TaNbV4 (F-43m)

TaNbV4 was modelled from TaNbCr4 (F-43m; itself made from TaCr2 by substitution) by replacing Cr by V.

Method
We optimised the atoms and lattice with plane-wave PBEsol in VASP, keeping the symmetry. For comparison we relaxed it with the machine-learned potential SevenNet-0.

Computing times, on virtual CPUs of a shared Intel Xeon server
Method | k-points | One run
PBEsol (VASP) | 9×9×9 | 64 s on 1 CPU
r2SCAN (VASP) | 9×9×9 | 3.4 min on 1 CPU
SevenNet-0 | n/a | under 1 s on 1 CPU
One run is the wall time to compute the 6-atom cell from scratch, at fixed geometry with those k-points, plus any analysis of its bands, orbitals and charges, which differs between methods.

The density of states is a broadened average over interpolated bands, and can be 20% or more from the value at the Fermi level itself.

Structure
The crystal is cubic (F-43m). Its primitive cell in fractional coordinates:
a, b, c = 4.992, 4.992, 4.992 Å; α, β, γ = 60°, 60°, 60°
V 0.6251 0.6251 0.1248
V 0.6251 0.6251 0.6251
V 0.1248 0.6251 0.6251
V 0.6251 0.1248 0.6251
Nb 0.25 0.25 0.25
Ta 0 0 0

Properties
Property | PBEsol | SevenNet-0
Formation energy (eV/atom) | −0.075 | −0.090
Volume per atom (Å³) | 14.66 | 15.14
Bulk modulus (GPa) | n/a | 208
Density of states at E_F (states/eV per atom) | 1.51 | n/a

It has no band gap in PBEsol, and the states at the Fermi level are mainly V d.

Stability
At 0 K, SevenNet-0 finds no imaginary vibration in a supercell of 48 atoms.